Relaxed structures: MoSeTe

Sheets with different numbers of (010) layers were taken from layered MoSeTe, stacked as in the bulk. Indices refer to the conventional cell of the ordered crystal (Imm2). On the hexagonal axes of the simpler crystal in which Se and Te aren't told apart, (010) is of the type {0001}. Each sheet stands free in vacuum, and its atoms and in-plane lattice relaxed.

MoSeTe (Imm2), relaxed in r2SCAN+rVV10:
{"group": "Imm2", "cell": {"a": 3.422, "b": 27.589, "c": 5.908}, "sites": [["Mo", "2a", 0, 0, 0.6556], ["Mo", "2b", 0, 0.5, 0.637], ["Mo", "4d", 0, 0.2498, 0.3537], ["Se", "4d", 0, 0.3078, 0.6857], ["Se", "4d", 0, 0.4406, 0.3119], ["Te", "4d", 0, 0.066, 0.3137], ["Te", "4d", 0, 0.1823, 0.6887]]}

MoSeTe (Imm2), relaxed in rVV10:
{"group": "Imm2", "cell": {"a": 3.478, "b": 27.636, "c": 5.997}, "sites": [["Mo", "2a", 0, 0, 0.6362], ["Mo", "2b", 0, 0.5, 0.6545], ["Mo", "4d", 0, 0.2503, 0.3547], ["Se", "4d", 0, 0.0603, 0.3109], ["Se", "4d", 0, 0.1913, 0.6866], ["Te", "4d", 0, 0.3187, 0.6901], ["Te", "4d", 0, 0.4329, 0.3124]]}

A sheet of MoSeTe (Imm2), 1 layer, relaxed in r2SCAN+rVV10:
6
Lattice="5.9133 0 0 0 3.4209 0 0 0 16.7072" pbc="T T F"
Te 1.104 1.71 6.536
Se 4.077 0 6.714
Mo 2.156 0 8.354
Mo 4.998 1.71 8.354
Se 4.077 0 9.994
Te 1.104 1.71 10.171

A sheet of MoSeTe (Imm2), 1 layer, relaxed in rVV10:
6
Lattice="5.998 0 0 0 3.473 0 0 0 16.7072" pbc="T T F"
Te 1.12 1.736 6.504
Se 4.135 0 6.684
Mo 2.186 0 8.354
Mo 5.069 1.736 8.354
Se 4.135 0 10.024
Te 1.12 1.736 10.203

A sheet of MoSeTe (Imm2), 2 layers, relaxed in r2SCAN+rVV10:
12
Lattice="5.9069 0 0 0 3.4199 0 0 0 23.6616" pbc="T T F"
Te 1.09 1.71 6.533
Se 4.063 0 6.713
Mo 2.14 0 8.349
Mo 4.982 1.71 8.354
Se 4.058 0 9.994
Te 1.097 1.71 10.173
Te 4.799 1.71 13.395
Se 1.86 0 13.672
Mo 3.823 0 15.268
Mo 0.868 1.71 15.262
Se 4.812 1.71 16.855
Te 1.85 0 17.133

A sheet of MoSeTe (Imm2), 2 layers, relaxed in rVV10:
12
Lattice="5.9941 0 0 0 3.4736 0 0 0 23.6616" pbc="T T F"
Te 1.11 1.737 6.496
Se 4.127 0 6.68
Mo 2.175 0 8.345
Mo 5.06 1.737 8.35
Se 4.121 0 10.018
Te 1.119 1.737 10.202
Te 4.865 1.737 13.367
Se 1.884 0 13.647
Mo 3.876 0 15.273
Mo 0.877 1.737 15.265
Se 4.88 1.737 16.888
Te 1.872 0 17.17
